Ga2InP2As (Pmm2)

Ga2InP2As was derived from Ga2AlP2As (Pmm2; itself made from GaP by substitution) by replacing Al by In.

Method
The geometry is from r2SCAN (VASP, 450 eV cutoff) under symmetry constraints. Single-point runs followed with the hybrid HSE06 (VASP). Values from PBEsol (VASP) follow a separate relaxation.

Computing times, on virtual CPUs of a shared Intel Xeon server
Method | k-points | One run
r2SCAN (VASP) | 8×8×2 | 3.9 min on 4 CPUs
PBEsol (VASP) | 8×8×2 | 3.8 min on 2 CPUs
TM (VASP) | 8×8×2 | 4.2 min on 6 CPUs
r2SCAN50 (VASP) | 5×5×1 | 4.9 min on 16 CPUs
HSE06 (VASP) | 5×5×1 | 6.8 min on 16 CPUs
One run is the wall time to compute the 12-atom cell from scratch, at fixed geometry with those k-points, plus any analysis of its bands, orbitals and charges, which differs between methods.

The formation energy's elemental references include orthorhombic P.

Structure
The crystal is orthorhombic (Pmm2). Its primitive cell in extended XYZ format, in Å:
12
Lattice="4.0037 0 0 0 3.9957 0 0 0 17.1164" pbc="T T T"
In 0 0 17.081
In 2.002 1.998 8.526
P 0 1.998 6.974
P 0 1.998 12.904
P 2.002 0 15.533
P 0 1.998 1.52
Ga 2.002 1.998 2.826
Ga 0 0 5.663
Ga 0 0 11.58
Ga 2.002 1.998 14.225
As 2.002 0 4.246
As 2.002 0 10.178

Properties
Property | Method and value
Band gap (eV) | r2SCAN gives 1.14, HSE06 gives 1.56, PBEsol gives 0.67
Formation energy (eV/atom) | r2SCAN gives −0.430, PBEsol gives −0.291
Volume per atom (Å³) | r2SCAN gives 22.82, PBEsol gives 22.63
Harmonic-mean electron mass (m_e) | r2SCAN gives 0.089, PBEsol gives 0.059

In r2SCAN the gap is direct; the valence edge is mainly As p and P p; the conduction edge is mainly Ga s and P s. r2SCAN50 typically makes a semiconductor's gap 2.2 eV too wide. The hybrid r2SCAN50 in the program VASP disagrees on the band gap, giving 3.75 eV.

Stability
At 0 K, the machine-learned potential PET-MAD-S 1.6 finds no imaginary vibration in a supercell of 48 atoms.